Monoclinic In3SiCN3 from first principles

This crystal was built from Ga3SiCN3 (Pm) by replacing Ga by In.

How was it computed?
VASP relaxed the cell in r2SCAN, with PBE PAW potentials (C, N, Si, In_d), a 520 eV cutoff, Gaussian smearing of 0.02 eV. That geometry also served for the hybrid HSE06 (VASP).

Computing times, on virtual CPUs of a shared Intel Xeon server
Method | k-points | One run
r2SCAN (VASP) | 5×8×5 | 3.8 min on 1 CPU
r2SCAN+D4 (VASP) | 5×8×5 | 4.5 min on 1 CPU
SCAN+rVV10 (VASP) | 5×8×5 | 4.6 min on 1 CPU
HSE06 (VASP) | 3×4×3 | 7.8 min on 2 CPUs
RS-DDH (VASP) | 3×4×3 | 7 min on 2 CPUs
One run is the wall time to compute the 8-atom cell from scratch, at fixed geometry with those k-points, plus any analysis of its bands, orbitals and charges, which differs between methods. One run of RS-DDH (VASP) leaves out the run for its permittivity.

The formation energy's elemental references include diamond-cubic C. A mobility here is the drift mobility that phonons alone allow, with no impurities, defects or alloy disorder; a Hall mobility can be 0.6 to 2 times that. It is from the Boltzmann equation at the r2SCAN geometry, with bands fitted to a separate HSE06 run and spin–orbit coupling added. The phonons and couplings are PBEsol's, as the program for them takes no meta-GGA. The phonons are adjusted to match the speeds of sound and zone-centre vibrations of r2SCAN (VASP), and PBEsol's permittivity is lowered by a rule tuned to measured ones. In tests with r2SCAN the mobility was 0.7 to 1.2 times the highest measured one for the purest crystals (Si, Ge, GaAs and InP). Across 33 crystals this ratio was typically 1.3, as it was with PBEsol, and between 0.8 and 5 in four cases out of five. A change of under about 10% can be numerical.

What does the calculation predict?
Property | Method and value
Band gap (eV) | r2SCAN gives 1.15, HSE06 gives 1.85
Formation energy (eV/atom) | r2SCAN gives −0.186
Volume per atom (Å³) | r2SCAN gives 13.96
Electron mobility at 300 K (mean over directions), in cm²/(V s) | r2SCAN gives 1119

In r2SCAN the gap is direct; the valence edge is mainly N p; the conduction edge is mainly In s and N s. The machine-learned potential PET-OMat-S disagrees on the formation energy, giving −0.033 eV/atom.

What is known of its stability?
At 0 K, r2SCAN finds no imaginary vibration at the zone centre.

Where are the atoms?
The crystal is monoclinic (Pm). Its primitive cell in POSCAR format:
In3SiCN3
1.0
5.5614 0 -0.0124
0 3.3684 0
-0.0472 0 5.9617
C N Si In
1 3 1 3
Direct
0.1062 0 0.3697
0.6142 0 0.9963
0.6827 0.5 0.4978
0.1066 0.5 0.7873
0.0009 0.5 0.5042
0.0018 0 0.0031
0.5046 0 0.3367
0.4978 0.5 0.8138